Relaxed structures: NbWCo4

One point defect at a time was put into NbWCo4: W-on-Nb antisite; H interstitial; O interstitial. The perfect cell has 36 atoms. Its lattice was held, and the atoms relaxed.

NbWCo4 (P-3m1), relaxed in r2SCAN:
{"group": "P-3m1", "cell": {"a": 4.67, "c": 7.659}, "sites": [["Co", "1a", 0, 0, 0], ["Co", "1b", 0, 0, 0.5], ["Co", "6i", 0.1677, 0.3353, 0.2473], ["Nb", "2d", "1/3", "2/3", 0.5775], ["W", "2d", "1/3", "2/3", 0.9433]]}

NbWCo4 (P-3m1), relaxed in PBEsol:
{"group": "P-3m1", "cell": {"a": 4.656, "c": 7.622}, "sites": [["Co", "1a", 0, 0, 0], ["Co", "1b", 0, 0, 0.5], ["Co", "6i", 0.1679, 0.3358, 0.2476], ["Nb", "2d", "1/3", "2/3", 0.5756], ["W", "2d", "1/3", "2/3", 0.9428]]}

A neutral W-on-Nb antisite in NbWCo4 (P-3m1), 36-atom cell, relaxed in r2SCAN:
{"group": "P31m", "cell": {"a": 8.089, "c": 7.659}, "sites": [["Co", "3c", 0, 0.1651, 0.7525], ["Co", "3c", 0, 0.3314, 0.5002], ["Co", "3c", 0, 0.3327, 0.9998], ["Co", "3c", 0, 0.5007, 0.2472], ["Co", "6d", 0.1648, 0.8329, 0.2485], ["Co", "6d", 0.1676, 0.5011, 0.7526], ["Nb", "2b", "1/3", "2/3", 0.4227], ["Nb", "3c", 0, 0.6708, 0.5755], ["W", "1a", 0, 0, 0.0626], ["W", "1a", 0, 0, 0.418], ["W", "2b", "1/3", "2/3", 0.0574], ["W", "3c", 0, 0.6662, 0.9422]]}

A neutral W-on-Nb antisite in NbWCo4 (P-3m1), 36-atom cell, relaxed in PBEsol:
{"group": "P31m", "cell": {"a": 8.064, "c": 7.622}, "sites": [["Co", "3c", 0, 0.1649, 0.7521], ["Co", "3c", 0, 0.3315, 0.5002], ["Co", "3c", 0, 0.3327, 0.9997], ["Co", "3c", 0, 0.501, 0.2475], ["Co", "6d", 0.1646, 0.8327, 0.2487], ["Co", "6d", 0.1679, 0.5014, 0.7523], ["Nb", "2b", "1/3", "2/3", 0.4248], ["Nb", "3c", 0, 0.6705, 0.5737], ["W", "1a", 0, 0, 0.0626], ["W", "1a", 0, 0, 0.421], ["W", "2b", "1/3", "2/3", 0.0579], ["W", "3c", 0, 0.6663, 0.9419]]}

A neutral H interstitial in NbWCo4 (P-3m1), 36-atom cell, relaxed in r2SCAN:
37
Lattice="0 0 -7.6591 7.0051 4.0444 0 7.0051 -4.0444 0" pbc="T T T"
Co 4.671 0 -7.646
W 6.994 -1.341 -7.215
W 11.673 -1.34 -7.22
W 9.332 2.694 -7.22
Co 5.831 -3.358 -5.757
Co 9.39 -1.324 -5.813
Co 1.172 0.619 -5.813
Co 3.506 0.672 -5.753
Co 8.159 0.674 -5.757
Co 10.513 0.699 -5.774
Co 6.986 2.68 -5.774
Co 4.669 -1.353 -5.749
Co 5.841 0.677 -5.749
H 8.556 -2.243 -4.827
Nb 2.342 -1.348 -4.417
Nb 6.938 -1.31 -4.387
Nb 4.674 2.69 -4.417
Co 4.663 0.004 -3.811
Co 9.35 0.023 -3.827
Co 6.99 4.024 -3.827
Nb 2.365 1.331 -3.164
Nb 11.66 1.333 -3.223
Nb 7.011 1.369 -3.223
Co 7.003 -2.688 -1.894
Co 3.498 -0.684 -1.873
Co 5.845 -0.678 -1.88
Co 8.165 -0.676 -1.894
Co 10.511 -0.671 -1.883
Co 12.826 -0.677 -1.899
Co 4.676 1.357 -1.873
Co 9.334 1.364 -1.899
Co 8.172 3.366 -1.883
W 4.679 -2.688 -0.427
W 9.336 -2.694 -0.408
W 7.002 1.336 -0.427
Co 9.334 0.033 -0.01
Co 13.979 -0.011 -0.01

A neutral H interstitial in NbWCo4 (P-3m1), 36-atom cell, relaxed in PBEsol:
37
Lattice="0 0 -7.6218 6.9838 4.0321 0 6.9838 -4.0321 0" pbc="T T T"
Co 4.653 0.002 -7.607
W 6.974 -1.338 -7.175
W 11.64 -1.335 -7.182
W 9.304 2.684 -7.182
Co 9.364 -1.322 -5.79
Co 1.171 0.616 -5.79
Co 5.812 -3.347 -5.725
Co 4.655 -1.35 -5.719
Co 3.493 0.672 -5.717
Co 5.825 0.676 -5.719
Co 8.133 0.672 -5.725
Co 10.483 0.698 -5.743
Co 6.965 2.669 -5.743
H 8.521 -2.231 -4.797
Nb 2.334 -1.342 -4.381
Nb 4.657 2.682 -4.381
Nb 6.918 -1.306 -4.347
Co 4.653 0.002 -3.791
Co 9.321 0.017 -3.81
Co 6.974 4.016 -3.81
Nb 2.36 1.326 -3.159
Nb 11.623 1.329 -3.224
Nb 6.989 1.366 -3.224
Co 6.982 -2.678 -1.887
Co 3.486 -0.684 -1.866
Co 5.83 -0.678 -1.868
Co 8.138 -0.675 -1.887
Co 10.481 -0.671 -1.875
Co 12.785 -0.676 -1.898
Co 4.663 1.355 -1.866
Co 9.306 1.362 -1.898
Co 8.149 3.355 -1.875
W 4.664 -2.679 -0.428
W 9.31 -2.687 -0.409
W 6.98 1.332 -0.428
Co 9.304 0.037 -0.012
Co 13.932 -0.012 -0.012

A neutral O interstitial in NbWCo4 (P-3m1), 36-atom cell, relaxed in r2SCAN:
37
Lattice="0 0 -7.6591 7.0051 4.0444 0 7.0051 -4.0444 0" pbc="T T T"
W 6.942 -1.375 -7.248
W 2.335 -1.321 -7.245
W 4.735 2.671 -7.249
Co 9.34 -1.352 -6.122
Co 4.702 -1.36 -5.813
Co 1.161 0.643 -5.841
Co 3.508 0.641 -5.841
Co 5.851 0.666 -5.766
Co 8.151 0.699 -5.843
Co 10.529 0.7 -5.842
Co 12.828 0.665 -5.766
Co 6.974 2.684 -5.814
Nb 9.34 2.686 -4.492
Nb 7.138 -1.347 -4.449
Nb 11.54 -1.348 -4.45
O 9.339 -1.443 -4.331
Co 4.685 -0.036 -3.872
Co 6.991 4.01 -3.872
Co 9.34 0.27 -3.792
Nb 4.731 -2.664 -3.31
Nb 6.943 1.381 -3.309
Nb 2.334 1.067 -3.099
Co 7.009 -2.682 -1.935
Co 3.543 -0.722 -1.876
Co 5.859 -0.677 -1.93
Co 12.822 -0.676 -1.93
Co 8.157 -0.642 -1.877
Co 10.524 -0.641 -1.878
Co 4.666 1.362 -1.935
Co 9.34 1.421 -1.927
Co 8.132 3.323 -1.877
W 9.341 -2.694 -0.47
W 7.025 1.308 -0.489
W 11.655 1.309 -0.489
Co 9.341 0.168 -0.078
Co 4.707 0.019 -0.04
Co 13.974 0.018 -0.041

A neutral O interstitial in NbWCo4 (P-3m1), 36-atom cell, relaxed in PBEsol:
37
Lattice="0 0 -7.6218 6.9838 4.0321 0 6.9838 -4.0321 0" pbc="T T T"
W 6.925 -1.368 -7.213
W 2.328 -1.321 -7.203
W 4.715 2.665 -7.214
Co 9.312 -1.345 -6.097
Co 4.688 -1.357 -5.778
Co 1.161 0.646 -5.806
Co 3.495 0.645 -5.806
Co 8.126 0.7 -5.814
Co 10.497 0.701 -5.814
Co 6.953 2.675 -5.779
Co 5.835 0.667 -5.737
Co 12.788 0.666 -5.737
Nb 9.312 2.679 -4.453
Nb 7.123 -1.342 -4.414
Nb 11.5 -1.342 -4.414
O 9.312 -1.436 -4.313
Co 4.671 -0.034 -3.85
Co 9.312 0.271 -3.78
Co 6.968 3.999 -3.85
Nb 4.718 -2.656 -3.307
Nb 6.922 1.376 -3.307
Nb 2.328 1.068 -3.094
Co 6.989 -2.676 -1.925
Co 3.531 -0.723 -1.872
Co 5.843 -0.679 -1.922
Co 12.78 -0.679 -1.922
Co 8.134 -0.647 -1.877
Co 10.49 -0.647 -1.877
Co 4.651 1.356 -1.925
Co 9.312 1.418 -1.925
Co 8.109 3.309 -1.872
W 2.328 1.333 -0.464
W 6.998 1.308 -0.489
W 11.626 1.308 -0.489
Co 9.312 0.172 -0.083
Co 4.691 0.016 -0.038
Co 13.933 0.016 -0.038
